Crystal record: Mg3BPb (Pm-3m)

Mg3BPb was modelled from Sc3BPb (Pm-3m) by replacing Sc by Mg.

We optimised the atoms and lattice with plane-wave PBEsol in VASP, keeping the symmetry. For comparison we relaxed it with LDA (ABINIT).

Computing times, on virtual CPUs of a shared Intel Xeon server
Method | k-points | One run
PBEsol (VASP) | 8×8×8 | not given
LDA (ABINIT) | 8×8×8 | 3.1 min on 2 CPUs
r2SCAN (VASP) | 8×8×8 | not given
One run is the wall time to compute the 5-atom cell from scratch, at fixed geometry with those k-points, plus any analysis of its bands, orbitals and charges, which differs between methods.

PBEsol: This metal's shear constants change too much with the k-mesh or smearing to give. The thermal expansion is from quasi-harmonic theory to first order, for the perfect crystal. Against 85 measured crystals, PBEsol's mean coefficient was typically 8% off in insulators and 12% in metals, mostly too low, and one time in ten a quarter off or more. The phonons were computed in supercells, with k-meshes of their own and a smearing of 0.3 eV. The heat capacity is that of harmonic phonons and any free electrons at the static lattice, with the work of expansion. Against 97 measured crystals, PBEsol's heat capacity was typically 1.5% off, and one time in ten 5% or more.

The crystal is cubic, Pm-3m (No. 221), with a = 4.631 Å. Its sites are B 1b (1/2, 1/2, 1/2); Mg 3c (0, 1/2, 1/2); Pb 1a (0, 0, 0).

Property | Method and value
Formation energy (eV/atom) | PBEsol gives 0.173, LDA gives 0.167
Volume per atom (Å³) | PBEsol gives 19.86, LDA gives 19.20
Mean linear thermal expansion coefficient at 300 K (10⁻⁶/K) | PBEsol gives 16.42
Heat capacity at constant pressure at 300 K (J/(K·mol of atoms)) | PBEsol gives 23.0

It has no band gap in PBEsol, and the states at the Fermi level are mainly Pb p and B p.

At 0 K, PBEsol finds no imaginary vibration at the zone centre. In PBEsol it is unstable against its elements.